Crystal record: LaInZnTeSe2 (Pm)

LaInZnTeSe2 was derived from LaInZnTe3 (P21/m) by replacing 66.7% of the Te by Se in an ordered pattern.

Method
We optimised the atoms and lattice with plane-wave HSE06 in our DFT code, keeping the symmetry. We then ran AM05+U (VASP; U = 7.5 eV on Zn d) on the result. For comparison we relaxed it with r2SCAN (our DFT code).

Computing times, on virtual CPUs of a shared AMD EPYC server
Method | k-points | One run
HSE06 (our DFT code) | 2×4×2 | 1.9 min on 2 CPUs
r2SCAN (our DFT code) | 3×6×3 | 2.7 min on 1 CPU
AM05+U (VASP) | 3×6×3 | not given
mBJ (VASP) | 3×6×3 | not given
TM (VASP) | 3×6×3 | not given
Hartree-Fock (our DFT code) | 2×4×2 | 5.4 min on 2 CPUs
One run is the wall time to compute the 12-atom cell from scratch, at fixed geometry with those k-points, plus any analysis of its bands, orbitals and charges, which differs between methods. Semilocal runs correct the energies, forces and stresses of HSE06 (our DFT code) and Hartree-Fock (our DFT code) for a coarse k-mesh, and a single run's time leaves them out.

Spin-orbit coupling is left out of the properties listed below, though the crystal holds Te. The HSE06 k-mesh is coarse, which can put its gap about 0.05 eV off.

Structure
data_LaInZnTeSe2
_symmetry_space_group_name_H-M 'Pm'
_symmetry_Int_Tables_number 6
_cell_length_a 9.381
_cell_length_b 4.328
_cell_length_c 9.976
_cell_angle_alpha 90
_cell_angle_beta 103.92
_cell_angle_gamma 90
loop_
_atom_site_label
_atom_site_fract_x
_atom_site_fract_y
_atom_site_fract_z
Zn1 0.5844 0.5 0.6067
Zn2 0.4206 0 0.3964
In1 0.6929 0.5 0.2008
In2 0.2788 0 0.7909
Se1 0.0532 0.5 0.8528
Se2 0.9434 0 0.1618
Se3 0.3171 0.5 0.4741
Te1 0.7107 0 0.516
Se4 0.6093 0.5 0.8574
Te2 0.4016 0 0.1258
La1 0.1592 0.5 0.1613
La2 0.8289 0 0.8561

Stability
At 0 K, PBEsol in our DFT code finds no imaginary vibration at the zone centre, though Hartree-Fock in our DFT code finds a vibration that is very soft or unstable.

Properties
Property | HSE06 | r2SCAN | AM05+U
Band gap (eV) | 1.49 | 1.09 | 0.97
Formation energy (eV/atom) | −1.159 | −1.162 | n/a
Volume per atom (Å³) | 32.77 | 32.39 | n/a
Bulk modulus (GPa) | 19 | 21 | n/a

In HSE06 the gap is indirect. Hartree-Fock typically makes a semiconductor's gap 5.9 eV too wide. Hartree-Fock in our DFT code disagrees on the band gap, giving 7.18 eV.